Relaxed structures: Ag2VPO6

In Ag2VPO6, every V atom was replaced by As, Ta or Bi. Each began in the structure of Ag2VPO6, and the atoms and the lattice relaxed within its symmetry.

Ag2VPO6 (C2/m), relaxed in HSE06 (VASP):
{"group": "C2/m", "cell": {"a": 12.603, "b": 6.258, "c": 6.394, "beta": 91.19}, "sites": [["Ag", "8j", 0.123, 0.2421, 0.8732], ["O", "4i", 0.0081, 0.5, 0.7026], ["O", "4i", 0.1045, 0, 0.1293], ["O", "4i", 0.1927, 0.5, 0.2114], ["O", "4i", 0.223, 0.5, 0.6652], ["O", "8j", 0.119, 0.1973, 0.4706], ["P", "4i", 0.1549, 0, 0.3472], ["V", "4i", 0.114, 0.5, 0.4063]]}

Ag2VPO6 (C2/m), relaxed in r2SCAN (VASP):
{"group": "C2/m", "cell": {"a": 12.309, "b": 6.255, "c": 6.322, "beta": 90.55}, "sites": [["Ag", "8j", 0.1183, 0.2452, 0.1151], ["O", "4i", 0.0077, 0.5, 0.2946], ["O", "4i", 0.0947, 0, 0.8609], ["O", "4i", 0.2028, 0.5, 0.7846], ["O", "4i", 0.2233, 0.5, 0.3226], ["O", "8j", 0.1183, 0.198, 0.5187], ["P", "4i", 0.152, 0, 0.6481], ["V", "4i", 0.116, 0.5, 0.5865]]}

Ag2AsPO6 (C2/m), unstable to distortion according to a learned potential, relaxed in PBEsol (VASP):
{"group": "C2/m", "cell": {"a": 12.29, "b": 6.28, "c": 6.253, "beta": 90.94}, "sites": [["Ag", "8j", 0.1153, 0.2718, 0.0755], ["As", "4i", 0.1144, 0.5, 0.5536], ["O", "4i", 0.0212, 0.5, 0.3136], ["O", "4i", 0.0982, 0, 0.8554], ["O", "4i", 0.1934, 0.5, 0.7807], ["O", "4i", 0.223, 0.5, 0.3313], ["O", "8j", 0.1151, 0.1955, 0.5003], ["P", "4i", 0.1496, 0, 0.6353]]}

Ag2AsPO6 (C2/m), unstable to distortion according to a learned potential, relaxed in r2SCAN (VASP):
{"group": "C2/m", "cell": {"a": 12.161, "b": 6.241, "c": 6.319, "beta": 90.1}, "sites": [["Ag", "8j", 0.1286, 0.2555, 0.9152], ["As", "4i", 0.113, 0.5, 0.4488], ["O", "4i", 0.0219, 0.5, 0.6836], ["O", "4i", 0.0902, 0, 0.1548], ["O", "4i", 0.1921, 0.5, 0.228], ["O", "4i", 0.2258, 0.5, 0.668], ["O", "8j", 0.1156, 0.196, 0.5011], ["P", "4i", 0.1468, 0, 0.3676]]}

Ag2TaPO6 (C2/m), unstable to distortion according to a learned potential, relaxed in r2SCAN (VASP):
{"group": "C2/m", "cell": {"a": 12.871, "b": 6.483, "c": 6.396, "beta": 92.92}, "sites": [["Ag", "8j", 0.1372, 0.2492, 0.8923], ["O", "4i", 0.0244, 0.5, 0.7018], ["O", "4i", 0.0992, 0, 0.1259], ["O", "4i", 0.1936, 0.5, 0.1893], ["O", "4i", 0.2301, 0.5, 0.6622], ["O", "8j", 0.1176, 0.1915, 0.4676], ["P", "4i", 0.1498, 0, 0.3444], ["Ta", "4i", 0.1132, 0.5, 0.4139]]}

Ag2BiPO6 (C2/m), unstable to distortion according to a learned potential, relaxed in PBEsol (VASP):
{"group": "C2/m", "cell": {"a": 13.427, "b": 6.767, "c": 6.104, "beta": 93.43}, "sites": [["Ag", "8j", 0.1488, 0.2428, 0.8899], ["Bi", "4i", 0.1122, 0.5, 0.4074], ["O", "4i", 0.0403, 0.5, 0.7188], ["O", "4i", 0.0983, 0, 0.119], ["O", "4i", 0.1985, 0.5, 0.1433], ["O", "4i", 0.2365, 0.5, 0.6666], ["O", "8j", 0.1168, 0.1813, 0.4882], ["P", "4i", 0.1475, 0, 0.3516]]}

Ag2BiPO6 (C2/m), unstable to distortion according to a learned potential, relaxed in r2SCAN (VASP):
{"group": "C2/m", "cell": {"a": 13.143, "b": 6.745, "c": 6.234, "beta": 91.82}, "sites": [["Ag", "8j", 0.1408, 0.2372, 0.8987], ["Bi", "4i", 0.1165, 0.5, 0.4221], ["O", "4i", 0.0347, 0.5, 0.7127], ["O", "4i", 0.0904, 0, 0.1419], ["O", "4i", 0.2004, 0.5, 0.1589], ["O", "4i", 0.2377, 0.5, 0.6764], ["O", "8j", 0.1186, 0.1815, 0.4962], ["P", "4i", 0.1454, 0, 0.3589]]}

Ag2BiPO6 (C2/m), held on the lattice of Ag2VPO6, relaxed in HSE06 (VASP):
{"group": "C2/m", "cell": {"a": 12.607, "b": 6.256, "c": 6.393, "beta": 91.31}, "sites": [["Ag", "8j", 0.128, 0.2402, 0.9099], ["Bi", "4i", 0.1199, 0.5, 0.4263], ["O", "4i", 0.03, 0.5, 0.707], ["O", "4i", 0.0756, 0, 0.1657], ["O", "4i", 0.206, 0.5, 0.1723], ["O", "4i", 0.2393, 0.5, 0.6852], ["O", "8j", 0.1185, 0.1837, 0.5112], ["P", "4i", 0.1422, 0, 0.3626]]}

Ag2BiPO6 (C2/m), held on the lattice of Ag2VPO6, relaxed in PBEsol (VASP):
{"group": "C2/m", "cell": {"a": 12.558, "b": 6.249, "c": 6.219, "beta": 92.18}, "sites": [["Ag", "8j", 0.1301, 0.2382, 0.9125], ["Bi", "4i", 0.1203, 0.5, 0.4115], ["O", "4i", 0.0327, 0.5, 0.7282], ["O", "4i", 0.0683, 0, 0.1654], ["O", "4i", 0.2152, 0.5, 0.1512], ["O", "4i", 0.2426, 0.5, 0.686], ["O", "8j", 0.1156, 0.1847, 0.5247], ["P", "4i", 0.1388, 0, 0.3692]]}

Ag2BiPO6 (C2/m), held on the lattice of Ag2VPO6, relaxed in r2SCAN (VASP):
{"group": "C2/m", "cell": {"a": 12.31, "b": 6.255, "c": 6.322, "beta": 90.53}, "sites": [["Ag", "8j", 0.1223, 0.2437, 0.0815], ["Bi", "4i", 0.1249, 0.5, 0.5757], ["O", "4i", 0.0258, 0.5, 0.2821], ["O", "4i", 0.0665, 0, 0.8234], ["O", "4i", 0.2183, 0.5, 0.8379], ["O", "4i", 0.2408, 0.5, 0.3029], ["O", "8j", 0.1179, 0.1836, 0.4785], ["P", "4i", 0.1386, 0, 0.6331]]}
